Relaxed structures from a DFT study of interstitial O in AlN (P63mc)

They can include metastable forms and reference structures, such as a clean host or a free molecule. Learned potentials proposed many of the starting structures, and made any amorphous part.

A periodic cell (Al32N32O, charge +2, atomic moments summing to 1.5 μB), relaxed in r2SCAN:
65
Lattice="7.7677 2.6908 -4.9791 -1.5535 8.0724 -4.9791 7.7677 2.6908 4.9791" pbc="T T T"
N 4.644 9.801 -8.036
N 7.795 9.789 -8.04
Al 6.213 8.934 -7.445
N 7.771 6.372 -5.631
N 6.21 8.983 -5.553
N 9.333 8.977 -5.559
N 10.879 11.651 -5.554
N 4.672 6.264 -5.543
N 3.106 8.951 -5.539
Al 7.773 4.533 -5.429
Al 4.665 4.477 -4.958
Al 0.006 7.154 -4.964
Al 3.115 7.156 -4.953
Al 6.197 7.197 -4.983
Al 9.34 7.196 -4.98
Al 10.884 9.863 -4.961
Al 12.426 12.541 -4.958
Al 4.653 9.827 -4.931
Al 7.773 9.821 -4.93
N 7.769 4.968 -3.477
N 1.578 4.461 -3.087
N 3.113 7.159 -3.057
N 6.18 7.219 -3.074
N 9.352 7.2 -3.073
N 12.411 7.166 -3.052
N 10.881 9.846 -3.065
N 13.968 9.849 -3.079
N 4.654 9.86 -3.052
N 4.685 4.465 -3.047
N 10.858 4.459 -3.043
N 7.774 9.844 -3.046
O 7.78 3.901 -2.753
Al 3.099 3.567 -2.465
Al 1.594 6.226 -2.473
Al 4.66 6.268 -2.463
Al 10.876 6.262 -2.455
Al 3.13 8.947 -2.466
Al 6.199 9.008 -2.452
Al 9.349 8.989 -2.464
Al 12.424 8.953 -2.463
Al 10.867 11.603 -2.458
Al 7.763 6.564 -2.41
Al 6 3.397 -2.332
Al 9.55 3.385 -2.33
N 1.574 0.876 -0.585
N 3.102 3.571 -0.568
N 4.661 6.262 -0.573
N 7.77 6.253 -0.575
N 10.885 6.26 -0.565
N 13.972 6.261 -0.583
N 6.215 8.962 -0.563
N 9.328 8.957 -0.575
N 6.199 3.571 -0.502
N 9.341 3.566 -0.498
Al 3.11 1.781 0.026
Al 4.63 4.489 0.047
Al 10.912 4.485 0.05
Al 6.188 7.171 0.017
Al 9.352 7.171 0.008
Al 7.769 4.466 0.058
N 10.898 4.472 1.934
N 7.768 4.482 2.003
Al 7.771 6.33 2.439
Al 6.168 3.564 2.485
Al 9.366 3.557 2.481
